Orthorhombic Mg2Zn2SeTe3 from first principles

This crystal was modelled from Mg2Cd2SeTe3 (Fmm2; itself made from CdTe by substitution) by replacing Cd by Zn.

How was it computed?
Structure relaxed by r2SCAN in the program VASP. Relaxed separately: PBEsol (VASP) and the machine-learned potential PET-OMAD-S.

Computing times, on virtual CPUs of a shared server
Method | k-points | One run
r2SCAN (VASP) | 7×7×7 | not given
r2SCAN (GPAW) | 7×7×7 | 8.4 min on 8 CPUs
PBEsol (VASP) | 7×7×7 | not given
PET-OMAD-S | n/a | under 1 s on 1 CPU
One run is the wall time to compute the 8-atom cell from scratch, at fixed geometry with those k-points, plus any analysis of its bands, orbitals and charges, which differs between methods.

Spin-orbit coupling is left out of the properties listed below, though the crystal holds Te.

What does the calculation predict?
Property | Method and value
Band gap (eV) | r2SCAN gives 2.04, PBEsol gives 1.44
Formation energy (eV/atom) | r2SCAN gives −0.870, PBEsol gives −0.666, PET-OMAD-S gives −0.672
Volume per atom (Å³) | r2SCAN gives 29.31, PBEsol gives 28.90, PET-OMAD-S gives 28.89
Bulk modulus (GPa) | PET-OMAD-S gives 43
Harmonic-mean electron mass (m_e) | r2SCAN gives 0.164
Harmonic-mean hole mass (m_e) | r2SCAN gives 0.39

In r2SCAN the gap is direct; the valence edge is mainly Te p; the conduction edge is mainly Zn s and Te s.

What is known of its stability?
At 0 K, PET-OMAD-S finds no imaginary vibration in a supercell of 64 atoms.

Where are the atoms?
The crystal is orthorhombic (Fmm2). Its primitive cell in extended XYZ format, in Å:
8
Lattice="-3.0892 3.0798 -6.2031 -3.0587 -3.068 -6.2031 -6.1479 0.0118 0" pbc="T T T"
Mg -4.698 -1.433 -6.129
Mg -7.598 1.457 -6.129
Se -6.148 0.012 -4.562
Zn -7.613 -1.458 -3.152
Zn -4.682 1.482 -3.152
Te -3.074 0.006 -1.647
Te -9.222 0.018 -7.85
Te -6.148 0.012 -10.801